Relaxed structures: Pb2SSe

Films of Pb2SSe with (110) faces were cut to different thicknesses. Each has the bulk's composition, and bare surfaces. Indices refer to the conventional cell of the ordered crystal (P4mm). On the cubic axes of the simpler crystal in which S and Se aren't told apart, (110) is of the type {100}. The in-plane lattice was held at the bulk's, and all atoms relaxed.

The (110) surface of Pb2SSe (P4mm), 9.2 Å film, relaxed in PBEsol:
12
Lattice="6.0089 0 0 0 6.0076 0 0 0 19.1298" pbc="T T F"
Se 4.578 0 6.587
Pb 4.338 3.004 6.624
S 1.618 3.004 6.703
Pb 1.46 0 6.751
S 1.523 0 9.565
Pb 4.49 0 9.565
Pb 1.505 3.004 9.565
Se 4.546 3.004 9.565
Pb 1.46 0 12.379
S 1.618 3.004 12.427
Se 4.578 0 12.543
Pb 4.338 3.004 12.506

The (110) surface of Pb2SSe (P4mm), 12.3 Å film, relaxed in PBEsol:
16
Lattice="6.0089 0 0 0 6.0076 0 0 0 22.1947" pbc="T T F"
Se 4.523 0 6.621
Pb 4.407 3.004 6.636
Pb 1.489 0 6.737
S 1.555 3.004 6.783
S 1.525 0 9.442
Pb 4.49 0 9.485
Pb 1.508 3.004 9.508
Se 4.539 3.004 9.473
Pb 1.508 0 12.687
Se 4.539 0 12.722
Pb 4.49 3.004 12.71
S 1.525 3.004 12.753
S 1.555 0 15.412
Pb 1.489 3.004 15.458
Pb 4.407 0 15.558
Se 4.523 3.004 15.573

The (110) surface of Pb2SSe (P4mm), 15.3 Å film, relaxed in PBEsol:
20
Lattice="6.0089 0 0 0 6.0076 0 0 0 25.2595" pbc="T T F"
Se 4.535 0 6.64
Pb 4.352 3.004 6.669
Pb 1.474 0 6.841
S 1.575 3.004 6.817
Se 4.54 3.004 9.548
S 1.521 0 9.604
Pb 4.491 0 9.554
Pb 1.503 3.004 9.606
Pb 1.507 0 12.63
Se 4.565 0 12.63
S 1.624 3.004 12.63
Pb 4.412 3.004 12.63
S 1.521 0 15.655
Pb 4.491 0 15.706
Pb 1.503 3.004 15.653
Se 4.54 3.004 15.711
Pb 1.474 0 18.419
S 1.575 3.004 18.442
Se 4.535 0 18.62
Pb 4.352 3.004 18.591

The (110) surface of Pb2SSe (P4mm), 18.4 Å film, relaxed in PBEsol:
24
Lattice="6.0089 0 0 0 6.0076 0 0 0 28.3244" pbc="T T F"
Se 4.516 0 6.651
Pb 4.377 3.004 6.687
Pb 1.478 0 6.825
S 1.552 3.004 6.853
S 1.515 0 9.549
Pb 4.489 0 9.543
Se 4.533 3.004 9.542
Pb 1.502 3.004 9.597
Pb 1.515 0 12.732
Se 4.546 0 12.69
Pb 4.47 3.004 12.689
S 1.559 3.004 12.783
S 1.559 0 15.542
Pb 4.47 0 15.636
Pb 1.515 3.004 15.593
Se 4.546 3.004 15.635
Pb 1.502 0 18.728
Se 4.533 0 18.783
S 1.515 3.004 18.776
Pb 4.489 3.004 18.782
S 1.552 0 21.471
Pb 1.478 3.004 21.499
Pb 4.377 0 21.637
Se 4.516 3.004 21.673
